Orthorhombic RhMn3Ag2 from first principles

This crystal was derived from RhCo3Ag2 (Amm2; itself made from Co by substitution) by replacing Co by Mn.

How was it computed?
The DFT code relaxed the cell in r2SCAN, with the DFT code's soft PAW datasets, plane waves to 500 eV, Gaussian smearing of 0.1 eV. A copy was also relaxed with the hybrid HSE06 and PBEsol.

Computing times, on virtual CPUs of a shared AMD EPYC server
Method | k-points | One run
r2SCAN | 9×9×9 | 3.5 min on 2 CPUs
PBEsol | 9×9×9 | 2.4 min on 1 CPU
r2SCAN+rVV10 | 9×9×9 | 2.2 min on 2 CPUs
HISS | 7×7×7 | 4.1 min on 8 CPUs
HSE06 | 7×7×7 | 2.8 min on 16 CPUs
PBEsol+DMFT (w2dynamics) | 8×10×10 | not given
One run is the wall time to compute the 6-atom cell from scratch, at fixed geometry with those k-points, plus any analysis of its bands, orbitals and charges, which differs between methods. DMFT's k-points and times are for primitive cells, which can have fewer atoms, and one run covers its bands and all the iterations of its loop.

r2SCAN tends to overstate a metal's moments. The formation energy's elemental references include antiferromagnetic fcc Mn. HSE06 tends to make a metal's bands too wide and its moments too large, so a GGA is often nearer to measurement. The density of states is a broadened average over interpolated bands, and can be 20% or more from the value at the Fermi level itself. Bulk RhMn3Ag2 was computed with parallel spins. At its relaxed geometry under PBEsol, the lower of two antiparallel starts ends about 115 meV per magnetic atom lower, so the moment, gap and stability given are not the ground state's.

Where are the atoms?
The crystal is orthorhombic (Amm2). Its primitive cell in fractional coordinates:
a, b, c = 4.685, 4.816, 4.816 Å; α, β, γ = 119.45°, 90°, 90°
Mn 0 0.0088 0.3468
Mn 0 0.3468 0.0088
Mn 0.5 0.9716 0.9716
Rh 0 0.7024 0.7024
Ag 0.5 0.3207 0.6498
Ag 0.5 0.6498 0.3207

What does the calculation predict?
Property | Method and value
Formation energy (eV/atom) | r2SCAN gives −0.026, HSE06 gives −0.110, PBEsol gives 0.325
Spin moment per atom (μB) | r2SCAN gives 2.17, HSE06 gives 2.32, PBEsol gives 2.02
Volume per atom (Å³) | r2SCAN gives 15.77, HSE06 gives 16.56, PBEsol gives 14.86
Density of states at E_F (states/eV per atom) | r2SCAN gives 0.52, HSE06 gives 0.39, PBEsol gives 0.75

It has no band gap in r2SCAN. It has none in HISS or HSE06 either. Dynamical mean-field theory (PBEsol+DMFT in w2dynamics; U = 6 eV and J = 0.76 eV on Mn d; U = 4.5 eV and J = 0.67 eV on Rh d) describes the paramagnet at 600 K. Such results depend on U and J. The paramagnet is a bad metal, in which d electrons of Mn scatter too strongly to form quasiparticles, so it has no mass enhancement. It has unscreened d moments of up to 3.9 μB.

What is known of its stability?
At 0 K, the machine-learned potential PET-OMat-S finds no imaginary vibration in a supercell of 48 atoms.